Trigonal Y2SnTiO6 from first principles

This crystal was derived from Sc2PbZrO6 (R32; itself made from LaAlO3 by substitution) by replacing Sc by Y, then replacing Zr by Ti, then replacing Pb by Sn.

Method
The geometry is from PBEsol (Quantum ESPRESSO, 80 Ry cutoff) under symmetry constraints. Single-point runs followed with local-orbital PBEsol+U (SIESTA; U = 2.5 eV on Ti 3d). Values from the machine-learned potential MACE-MPA-0+D3(BJ) follow a separate relaxation.

Computing times, on virtual CPUs of a shared server
Method | k-points | One run
PBEsol (Quantum ESPRESSO) | 5×5×5 | 2.8 min on 4 CPUs
PBEsol+U (SIESTA) | 5×5×5 | not given
r2SCAN (VASP) | 5×5×5 | not given
MACE-MPA-0+D3(BJ) | n/a | under 1 s on 1 CPU
One run is the wall time to compute the 10-atom cell from scratch, at fixed geometry with those k-points, plus any analysis of its bands, orbitals and charges, which differs between methods.

A machine-learned potential finds that this structure, once disturbed, distorts and gains at least 196 meV per atom. In PBEsol+U, the conduction edge lies off the points of symmetry and was only roughly located, which at times puts the electron mass 10% or more off.

Structure
data_Y2SnTiO6
_symmetry_space_group_name_H-M 'R32'
_symmetry_Int_Tables_number 155
_cell_length_a 5.791
_cell_length_b 5.791
_cell_length_c 14.837
_cell_angle_alpha 90
_cell_angle_beta 90
_cell_angle_gamma 120
loop_
_atom_site_label
_atom_site_fract_x
_atom_site_fract_y
_atom_site_fract_z
O1 0 0.389 0
O2 0 0.6891 0.5
Y1 0 0 0.2514
Ti1 0 0 0.5
Sn1 0 0 0

Stability
At 0 K, MACE-MPA-0+D3(BJ) finds it unstable, with imaginary vibration at the zone centre (down to 298i cm⁻¹).

Properties
Band gap (eV): PBEsol gives 0.91, PBEsol+U gives 0.96
Formation energy (eV/atom): PBEsol gives −2.715, MACE-MPA-0+D3(BJ) gives −2.860
Volume per atom (Å³): PBEsol gives 14.37, MACE-MPA-0+D3(BJ) gives 14.54
Harmonic-mean electron mass (m_e): PBEsol+U gives 4.292

In PBEsol the gap is indirect; the valence edge is mainly O p and Sn s; the conduction edge is mainly Ti d.